Relaxed structures: Y2Sc3N5

In Y2Sc3N5, one Sc atom in 9 (site 1 of 2) was replaced by Ti, Zr or Hf. All runs used one cell of 30 atoms, in which the atoms and the lattice relaxed.

Y2Sc3N5 (C2/m), relaxed in PBEsol (VASP):
{"group": "C2/m", "cell": {"a": 10.862, "b": 3.282, "c": 8.048, "beta": 119.6}, "sites": [["N", "2d", 0, 0.5, 0.5], ["N", "4i", 0.1044, 0, 0.9084], ["N", "4i", 0.1996, 0.5, 0.2848], ["Sc", "2b", 0, 0.5, 0], ["Sc", "4i", 0.2051, 0.5, 0.8097], ["Y", "4i", 0.0977, 0, 0.3955]]}

Ti substituting for Sc (site 1 of 2) in Y2Sc3N5 (C2/m), 1 in 9, relaxed in PBEsol (VASP):
30
Lattice="5.4043 -4.8945 -0.0125 5.4043 4.8945 -0.0125 -3.9465 0 6.9746" pbc="T T T"
Sc 5.389 0 -0.006
N 3.876 -1.596 0.647
N 9.318 0 0.615
N 3.876 1.596 0.647
Sc 7.855 -1.638 1.309
Ti 2.377 0 1.305
Sc 7.855 1.638 1.309
N 1.092 -1.554 1.946
N 1.092 1.554 1.946
N 6.441 0 1.984
Y 4.895 -1.624 2.738
Y 4.895 1.624 2.738
Y -0.505 0 2.764
N 3.406 0 3.395
N 3.436 -3.261 3.479
N 3.436 3.261 3.479
Y 1.965 -1.624 4.202
Y 7.366 0 4.195
Y 1.965 1.624 4.202
N 5.831 -1.632 4.973
N 0.418 0 4.984
N 5.831 1.632 4.973
Sc -0.979 -1.634 5.642
Sc 4.425 0 5.641
Sc -0.979 1.634 5.642
N 2.943 -1.633 6.322
N 2.943 1.633 6.322
N -2.425 0 6.418
Sc 1.459 -3.26 6.96
Sc 1.459 3.26 6.96

Zr substituting for Sc (site 1 of 2) in Y2Sc3N5 (C2/m), 1 in 9, relaxed in PBEsol (VASP):
30
Lattice="5.4327 -4.9194 -0.0101 5.4327 4.9194 -0.0101 -3.964 0 7.0056" pbc="T T T"
N 3.919 -1.625 0.645
N 9.364 0 0.624
N 3.919 1.625 0.645
Sc 7.887 -1.627 1.319
Zr 2.459 0 1.332
Sc 7.887 1.627 1.319
N 1.053 -1.621 1.983
N 6.479 0 1.987
N 1.053 1.621 1.983
Y 4.939 -1.645 2.765
Y -0.518 0 2.782
Y 4.939 1.645 2.765
N 3.429 0 3.431
N 3.457 -3.278 3.505
N 3.457 3.278 3.505
Y 1.974 -1.641 4.237
Y 7.404 0 4.215
Y 1.974 1.641 4.237
N 5.859 -1.64 4.997
N 0.429 0 5.004
N 5.859 1.64 4.997
Sc -0.984 -1.649 5.645
Sc -0.984 1.649 5.645
Sc 4.454 0 5.669
N 2.964 -1.634 6.352
N -2.465 0 6.376
N 2.964 1.634 6.352
Sc 1.457 -3.275 6.991
Sc 1.486 0 6.99
Sc 1.457 3.275 6.991

Hf substituting for Sc (site 1 of 2) in Y2Sc3N5 (C2/m), 1 in 9, relaxed in PBEsol (VASP):
30
Lattice="5.4269 -4.9138 -0.0098 5.4269 4.9138 -0.0098 -3.9594 0 6.9999" pbc="T T T"
N 9.355 0 0.623
N 3.903 -1.609 0.651
N 3.903 1.609 0.651
Sc 7.88 -1.628 1.321
Hf 2.458 0 1.333
Sc 7.88 1.628 1.321
N 1.062 -1.608 1.975
N 6.473 0 1.989
N 1.062 1.608 1.975
Y 4.934 -1.643 2.761
Y -0.515 0 2.779
Y 4.934 1.643 2.761
N 3.415 0 3.4
N 3.454 -3.274 3.502
N 3.454 3.274 3.502
Y 1.973 -1.638 4.232
Y 7.398 0 4.216
Y 1.973 1.638 4.232
N 5.853 -1.638 4.995
N 0.428 0 5
N 5.853 1.638 4.995
Sc -0.984 -1.645 5.644
Sc -0.984 1.645 5.644
Sc 4.451 0 5.669
N 2.96 -1.632 6.347
N 2.96 1.632 6.347
N -2.457 0 6.384
Sc 1.46 -3.273 6.986
Sc 1.481 0 6.985
Sc 1.46 3.273 6.986
